Relaxed structures: VRh6Ga

In VRh6Ga, one Rh atom in 24 (next to 8 Rh and 4 V) was replaced by Ni or Ir. All runs used one cell of 32 atoms, in which the atoms and the lattice relaxed.

VRh6Ga (P4/mmm), relaxed in r2SCAN+rVV10:
{"group": "P4/mmm", "cell": {"a": 3.782, "c": 7.542}, "sites": [["Ga", "1b", 0, 0, 0.5], ["Rh", "1c", 0.5, 0.5, 0], ["Rh", "1d", 0.5, 0.5, 0.5], ["Rh", "4i", 0, 0.5, 0.2437], ["V", "1a", 0, 0, 0]]}

Ni substituting for Rh (next to 8 Rh and 4 V) in VRh6Ga (P4/mmm), 1 in 24, relaxed in r2SCAN:
{"group": "I4/mmm", "cell": {"a": 7.58, "c": 15.058}, "sites": [["Ga", "8f", 0.25, 0.25, 0.25], ["Ni", "2b", 0, 0, 0.5], ["Rh", "2a", 0, 0, 0], ["Rh", "4c", 0, 0.5, 0], ["Rh", "4d", 0, 0.5, 0.25], ["Rh", "4e", 0, 0, 0.2511], ["Rh", "16n", 0, 0.2471, 0.3806], ["Rh", "16n", 0, 0.2502, 0.1222], ["V", "8h", 0.2498, 0.2498, 0.5]]}

Ni substituting for Rh (next to 8 Rh and 4 V) in VRh6Ga (P4/mmm), 1 in 24, relaxed in PBEsol:
{"group": "I4/mmm", "cell": {"a": 7.539, "c": 15.005}, "sites": [["Ga", "8f", 0.25, 0.25, 0.25], ["Ni", "2b", 0, 0, 0.5], ["Rh", "2a", 0, 0, 0], ["Rh", "4c", 0, 0.5, 0], ["Rh", "4d", 0, 0.5, 0.25], ["Rh", "4e", 0, 0, 0.2509], ["Rh", "16n", 0, 0.2472, 0.3804], ["Rh", "16n", 0, 0.2502, 0.122], ["V", "8h", 0.2497, 0.2497, 0.5]]}

Ni substituting for Rh (next to 8 Rh and 4 V) in VRh6Ga (P4/mmm), 1 in 24, relaxed in r2SCAN+rVV10:
{"group": "I4/mmm", "cell": {"a": 7.557, "c": 15.007}, "sites": [["Ga", "8f", 0.25, 0.25, 0.25], ["Ni", "2b", 0, 0, 0.5], ["Rh", "2a", 0, 0, 0], ["Rh", "4c", 0, 0.5, 0], ["Rh", "4d", 0, 0.5, 0.25], ["Rh", "4e", 0, 0, 0.251], ["Rh", "16n", 0, 0.2471, 0.3805], ["Rh", "16n", 0, 0.2502, 0.1223], ["V", "8h", 0.2498, 0.2498, 0.5]]}

Ir substituting for Rh (next to 8 Rh and 4 V) in VRh6Ga (P4/mmm), 1 in 24, relaxed in r2SCAN:
{"group": "I4/mmm", "cell": {"a": 7.589, "c": 15.147}, "sites": [["Ga", "8f", 0.25, 0.25, 0.25], ["Ir", "2b", 0, 0, 0.5], ["Rh", "2a", 0, 0, 0], ["Rh", "4c", 0, 0.5, 0], ["Rh", "4d", 0, 0.5, 0.25], ["Rh", "4e", 0, 0, 0.2497], ["Rh", "16n", 0, 0.25, 0.1217], ["Rh", "16n", 0, 0.2504, 0.3781], ["V", "8h", 0.2495, 0.2495, 0.5]]}

Ir substituting for Rh (next to 8 Rh and 4 V) in VRh6Ga (P4/mmm), 1 in 24, relaxed in PBEsol:
{"group": "I4/mmm", "cell": {"a": 7.553, "c": 15.076}, "sites": [["Ga", "8f", 0.25, 0.25, 0.25], ["Ir", "2b", 0, 0, 0.5], ["Rh", "2a", 0, 0, 0], ["Rh", "4c", 0, 0.5, 0], ["Rh", "4d", 0, 0.5, 0.25], ["Rh", "4e", 0, 0, 0.2498], ["Rh", "16n", 0, 0.25, 0.1218], ["Rh", "16n", 0, 0.2504, 0.3782], ["V", "8h", 0.2498, 0.2498, 0.5]]}

Ir substituting for Rh (next to 8 Rh and 4 V) in VRh6Ga (P4/mmm), 1 in 24, relaxed in r2SCAN+rVV10:
{"group": "I4/mmm", "cell": {"a": 7.566, "c": 15.096}, "sites": [["Ga", "8f", 0.25, 0.25, 0.25], ["Ir", "2b", 0, 0, 0.5], ["Rh", "2a", 0, 0, 0], ["Rh", "4c", 0, 0.5, 0], ["Rh", "4d", 0, 0.5, 0.25], ["Rh", "4e", 0, 0, 0.2497], ["Rh", "16n", 0, 0.25, 0.1219], ["Rh", "16n", 0, 0.2504, 0.378], ["V", "8h", 0.2496, 0.2496, 0.5]]}
